Relaxed structures: In3GaS4

Biaxial strain was applied to a sheet of In3GaS4 in its plane. Positive strain is tensile. Only the atoms relaxed in the strained cells.

A sheet of In3GaS4, -1% biaxial strain in its plane, relaxed in PBEsol (GPAW) (doubtful):
8
Lattice="3.7259 0 0 0 6.468 0 0 0 18.1264" pbc="T T F"
S 2.794 0.62 6.47
S 0.931 3.684 6.593
Ga 2.794 2.653 7.636
In 0.931 5.952 7.703
In 2.794 2.66 10.263
In 0.931 5.933 10.452
S 0.931 3.714 11.553
S 2.794 0.576 11.658

A sheet of In3GaS4, -0.5% biaxial strain in its plane, relaxed in PBEsol (GPAW) (doubtful):
8
Lattice="3.7447 0 0 0 6.5007 0 0 0 18.1264" pbc="T T F"
S 2.809 0.626 6.479
S 0.936 3.7 6.603
Ga 2.809 2.666 7.639
In 0.936 5.982 7.7
In 2.809 2.674 10.266
In 0.936 5.962 10.449
S 0.936 3.735 11.544
S 2.809 0.576 11.647

A sheet of In3GaS4, +0.5% biaxial strain in its plane, relaxed in PBEsol (GPAW) (doubtful):
8
Lattice="3.7823 0 0 0 6.566 0 0 0 18.1264" pbc="T T F"
S 2.837 0.635 6.498
S 0.946 3.733 6.624
Ga 2.837 2.693 7.646
In 0.946 6.04 7.693
In 2.837 2.703 10.273
In 0.946 6.022 10.445
S 0.946 3.777 11.525
S 2.837 0.578 11.624

A sheet of In3GaS4, +1% biaxial strain in its plane, relaxed in PBEsol (GPAW) (doubtful):
8
Lattice="3.8011 0 0 0 6.5987 0 0 0 18.1264" pbc="T T F"
S 2.851 0.64 6.508
S 0.95 3.749 6.634
Ga 2.851 2.706 7.649
In 0.95 6.069 7.69
In 2.851 2.717 10.276
In 0.95 6.052 10.443
S 0.95 3.798 11.516
S 2.851 0.58 11.613
